Relaxed structures: In2Sc3N5

In In2Sc3N5, a fraction x of the N atoms was replaced by P. Every composition used one cell of 10 atoms with 5 of these sites, and the atoms and the lattice relaxed.

In2Sc3N5 (C2/m), relaxed in r2SCAN:
{"group": "C2/m", "cell": {"a": 10.695, "b": 3.232, "c": 7.868, "beta": 119.06}, "sites": [["In", "4i", 0.0988, 0.5, 0.8959], ["N", "2a", 0, 0, 0], ["N", "4i", 0.105, 0.5, 0.4089], ["N", "4i", 0.2003, 0, 0.7914], ["Sc", "2c", 0, 0, 0.5], ["Sc", "4i", 0.2009, 0, 0.3014]]}

In2Sc3N5 (C2/m), relaxed in r2SCAN+D3(BJ):
{"group": "C2/m", "cell": {"a": 10.656, "b": 3.221, "c": 7.838, "beta": 119.07}, "sites": [["In", "4i", 0.0988, 0.5, 0.8959], ["N", "2a", 0, 0, 0], ["N", "4i", 0.1049, 0.5, 0.4088], ["N", "4i", 0.2004, 0, 0.7915], ["Sc", "2c", 0, 0, 0.5], ["Sc", "4i", 0.2007, 0, 0.3013]]}

In2Sc3P2N3 (C2/m), unstable to distortion according to a learned potential, relaxed in PBEsol:
{"group": "C2/m", "cell": {"a": 11.292, "b": 3.267, "c": 9.206, "beta": 115.59}, "sites": [["In", "4i", 0.1024, 0.5, 0.9365], ["N", "2a", 0, 0, 0], ["N", "4i", 0.1206, 0.5, 0.4387], ["P", "4i", 0.1908, 0, 0.7863], ["Sc", "2c", 0, 0, 0.5], ["Sc", "4i", 0.193, 0, 0.3439]]}

In2Sc3P2N3 (C2/m), unstable to distortion according to a learned potential, relaxed in r2SCAN+D3(BJ):
{"group": "C2/m", "cell": {"a": 11.351, "b": 3.317, "c": 9.015, "beta": 116.12}, "sites": [["In", "4i", 0.0984, 0.5, 0.929], ["N", "2a", 0, 0, 0], ["N", "4i", 0.1189, 0.5, 0.4321], ["P", "4i", 0.1929, 0, 0.7892], ["Sc", "2c", 0, 0, 0.5], ["Sc", "4i", 0.1932, 0, 0.3392]]}

In2Sc3P3N2 (C2/m), unstable to distortion according to a learned potential, relaxed in PBEsol:
{"group": "C2/m", "cell": {"a": 11.951, "b": 3.377, "c": 9.186, "beta": 115.62}, "sites": [["In", "4i", 0.0854, 0.5, 0.8471], ["N", "4i", 0.1735, 0, 0.7551], ["P", "2a", 0, 0, 0], ["P", "4i", 0.1215, 0.5, 0.4093], ["Sc", "2c", 0, 0, 0.5], ["Sc", "4i", 0.226, 0, 0.2796]]}

In2Sc3P3N2 (C2/m), unstable to distortion according to a learned potential, relaxed in r2SCAN+D3(BJ):
{"group": "C2/m", "cell": {"a": 11.978, "b": 3.401, "c": 9.14, "beta": 115.6}, "sites": [["In", "4i", 0.0882, 0.5, 0.8515], ["N", "4i", 0.1756, 0, 0.7604], ["P", "2a", 0, 0, 0], ["P", "4i", 0.1179, 0.5, 0.4067], ["Sc", "2c", 0, 0, 0.5], ["Sc", "4i", 0.2251, 0, 0.2812]]}

In2Sc3P4N (Cm), unstable to distortion according to a learned potential, relaxed in PBEsol:
{"group": "Cm", "cell": {"a": 12.239, "b": 3.532, "c": 9.355, "beta": 115.27}, "sites": [["In", "2a", 0.0737, 0.5, 0.8714], ["In", "2a", 0.3704, 0, 0.0757], ["N", "2a", 0.1311, 0.5, 0.4402], ["P", "2a", 0.0129, 0, 0.0323], ["P", "2a", 0.1967, 0, 0.7903], ["P", "2a", 0.3154, 0.5, 0.2361], ["P", "2a", 0.4037, 0, 0.5811], ["Sc", "2a", 0.0224, 0, 0.4891], ["Sc", "2a", 0.1909, 0, 0.3266], ["Sc", "2a", 0.2828, 0.5, 0.6571]]}

In2Sc3P4N (Cm), unstable to distortion according to a learned potential, relaxed in r2SCAN+D3(BJ):
{"group": "Cm", "cell": {"a": 12.26, "b": 3.576, "c": 9.313, "beta": 115.27}, "sites": [["In", "2a", 0.1269, 0.5, 0.9237], ["In", "2a", 0.4233, 0, 0.1248], ["N", "2a", 0.3703, 0, 0.5609], ["P", "2a", 0.0961, 0.5, 0.4142], ["P", "2a", 0.1857, 0, 0.7688], ["P", "2a", 0.3033, 0.5, 0.2081], ["P", "2a", 0.4872, 0.5, 0.9689], ["Sc", "2a", 0.2194, 0, 0.3425], ["Sc", "2a", 0.3075, 0.5, 0.6754], ["Sc", "2a", 0.4803, 0.5, 0.5127]]}

In2Sc3P5 (C2/m), relaxed in PBEsol:
{"group": "C2/m", "cell": {"a": 12.438, "b": 3.76, "c": 9.327, "beta": 118.16}, "sites": [["In", "4i", 0.1009, 0.5, 0.8958], ["P", "2a", 0, 0, 0], ["P", "4i", 0.1034, 0.5, 0.4083], ["P", "4i", 0.199, 0, 0.7916], ["Sc", "2c", 0, 0, 0.5], ["Sc", "4i", 0.1985, 0, 0.305]]}

In2Sc3P5 (C2/m), relaxed in r2SCAN+D3(BJ):
{"group": "C2/m", "cell": {"a": 12.536, "b": 3.788, "c": 9.309, "beta": 118.39}, "sites": [["In", "4i", 0.1008, 0.5, 0.8973], ["P", "2a", 0, 0, 0], ["P", "4i", 0.1029, 0.5, 0.4061], ["P", "4i", 0.1993, 0, 0.7944], ["Sc", "2c", 0, 0, 0.5], ["Sc", "4i", 0.1991, 0, 0.3037]]}
